Crystal record: WTaSi4C6 (P3m1)

WTaSi4C6 was built from WMoSi4C6 (P3m1; itself made from SiC by substitution) by replacing Mo by Ta.

We optimised the atoms and lattice with plane-wave r2SCAN in VASP, keeping the symmetry. We then ran the hybrid HSE06 (VASP) on the result. For comparison we relaxed it with PBEsol (VASP).

Computing times, on virtual CPUs of a shared Intel Xeon server
Method | k-points | One run
r2SCAN (VASP) | 13×13×2 | not given
r2SCAN (GPAW) | 13×13×2 | 3.6 min on 8 CPUs
PBEsol (VASP) | 13×13×2 | not given
rSCAN (VASP) | 13×13×2 | not given
HSE06 (VASP) | 12×12×2 | not given
One run is the wall time to compute the 12-atom cell from scratch, at fixed geometry with those k-points, plus any analysis of its bands, orbitals and charges, which differs between methods. HSE06 (VASP) takes its exact exchange from every second k-point along each axis.

The formation energy's elemental references include diamond-cubic C. HSE06 tends to make a metal's bands too wide and its moments too large, so a GGA is often nearer to measurement. The density of states is a broadened average over interpolated bands, and can be 20% or more from the value at the Fermi level itself.

data_WTaSi4C6
_symmetry_space_group_name_H-M 'P3m1'
_symmetry_Int_Tables_number 156
_cell_length_a 3.128
_cell_length_b 3.128
_cell_length_c 16.177
_cell_angle_alpha 90
_cell_angle_beta 90
_cell_angle_gamma 120
loop_
_atom_site_label
_atom_site_fract_x
_atom_site_fract_y
_atom_site_fract_z
C1 0.3333 0.6667 0.8755
C2 0.3333 0.6667 0.3744
C3 0.6667 0.3333 0.7217
C4 0 0 0.2201
C5 0 0 0.5293
C6 0.6667 0.3333 0.0307
Si1 0.6667 0.3333 0.8394
Si2 0 0 0.339
Si3 0.3333 0.6667 0.4948
Si4 0.3333 0.6667 0.995
Ta1 0 0 0.6639
W1 0.6667 0.3333 0.1624

Property | r2SCAN | HSE06 | PBEsol
Formation energy (eV/atom) | −0.015 | n/a | 0.068
Volume per atom (Å³) | 11.42 | n/a | 11.36
Density of states within 0.4 eV of E_F (states/eV per atom) | 0.27 | 0.21 | 0.31

It has no band gap in r2SCAN, and the states at the Fermi level are mainly W d and Ta d. It has none in HSE06 either.

At 0 K, the machine-learned potential SevenNet-0 finds no imaginary vibration in a supercell of 48 atoms.